Relaxed structures: TiTe2

Sheets with different numbers of (0001) layers were taken from layered TiTe2, stacked as in the bulk. Each sheet stands free in vacuum, and its atoms and in-plane lattice relaxed.

A sheet of TiTe2 (P63mc), 1 layer, relaxed in r2SCAN+D3(BJ):
3
Lattice="3.7598 0 0 -1.8799 3.256 0 0 0 16.4588" pbc="T T F"
Te 0 2.171 6.51
Ti 1.88 1.085 8.227
Te 0 0 9.944

A sheet of TiTe2 (P63mc), 1 layer, relaxed in rVV10:
3
Lattice="3.7941 0 0 -1.897 3.2857 0 0 0 16.4588" pbc="T T F"
Te 0 2.19 6.48
Ti 1.897 1.095 8.227
Te 0 0 9.973

A sheet of TiTe2 (P63mc), 2 layers, relaxed in r2SCAN+D3(BJ):
6
Lattice="3.7572 0 0 -1.8786 3.2538 0 0 0 23.1969" pbc="T T F"
Te 0 2.169 6.477
Ti 1.879 1.085 8.196
Te 0 0 9.908
Te 1.879 1.085 13.286
Ti 0 2.169 14.992
Te 0 0 16.716

A sheet of TiTe2 (P63mc), 2 layers, relaxed in rVV10:
6
Lattice="3.7979 0 0 -1.899 3.2891 0 0 0 23.1969" pbc="T T F"
Te 0 2.193 6.429
Ti 1.899 1.096 8.176
Te 0 0 9.918
Te 1.899 1.096 13.277
Ti 0 2.193 15.011
Te 0 0 16.764

A sheet of TiTe2 (P63mc), 4 layers, relaxed in r2SCAN+D3(BJ):
12
Lattice="3.7559 0 0 -1.8779 3.2527 0 0 0 36.6731" pbc="T T F"
Te 0 2.168 6.421
Ti 1.878 1.084 8.14
Te 0 0 9.852
Te 1.878 1.084 13.229
Ti 0 2.168 14.936
Te 0 0 16.653
Te 0 2.168 20.02
Ti 1.878 1.084 21.725
Te 0 0 23.444
Te 1.878 1.084 26.817
Ti 0 2.168 28.522
Te 0 0 30.247

A sheet of TiTe2 (P63mc), 4 layers, relaxed in rVV10:
12
Lattice="3.8013 0 0 -1.9006 3.292 0 0 0 36.6731" pbc="T T F"
Te 0 2.195 6.352
Ti 1.901 1.097 8.098
Te 0 0 9.839
Te 1.901 1.097 13.186
Ti 0 2.195 14.921
Te 0 0 16.668
Te 0 2.195 20.005
Ti 1.901 1.097 21.737
Te 0 0 23.487
Te 1.901 1.097 26.832
Ti 0 2.195 28.564
Te 0 0 30.318
